Computed properties of Y4BiAsO4 (C2/m)

The starting structure is that of La2BiO2 (I4/mmm), with La replaced by Y and half of the Bi replaced by As in one ordered arrangement.

Method
We optimised the atoms and lattice with plane-wave PBEsol in VASP, keeping the symmetry. For comparison we relaxed it with the machine-learned potential MACE-MPA-0.

Computing times, on virtual CPUs of a shared server
Method | k-points | One run
PBEsol (VASP) | 9×9×5 | 3.2 min on 12 CPUs
MS2 (VASP) | 9×9×5 | 5.5 min on 16 CPUs
MACE-MPA-0 | n/a | under 1 s on 1 CPU
One run is the wall time to compute the 10-atom cell from scratch, at fixed geometry with those k-points, plus any analysis of its bands, orbitals and charges, which differs between methods.

The density of states is a broadened average over interpolated bands, and can be 20% or more from the value at the Fermi level itself.

Structure
data_Y4BiAsO4
_symmetry_space_group_name_H-M 'C2/m'
_symmetry_Int_Tables_number 12
_cell_length_a 13.481
_cell_length_b 3.81
_cell_length_c 7.542
_cell_angle_alpha 90
_cell_angle_beta 105.56
_cell_angle_gamma 90
loop_
_atom_site_label
_atom_site_fract_x
_atom_site_fract_y
_atom_site_fract_z
O1 0.2519 0 0.3737
O2 0.7534 0 0.1246
As1 0 0 0
Y1 0.6665 0 0.3298
Y2 0.3386 0 0.1614
Bi1 0 0 0.5

Properties
Method | Formation energy (eV/atom) | Volume per atom (Å³) | Bulk modulus (GPa) | Density of states at E_F (states/eV per atom)
PBEsol | −2.786 | 18.66 | n/a | 0.13
MACE-MPA-0 | −2.752 | 19.54 | 85 | n/a

It has no band gap in PBEsol, and the states at the Fermi level are mainly As p and Bi p.

Stability
At 0 K, MACE-MPA-0 finds it unstable, with imaginary vibration in a supercell of 20 atoms (down to 56i cm⁻¹).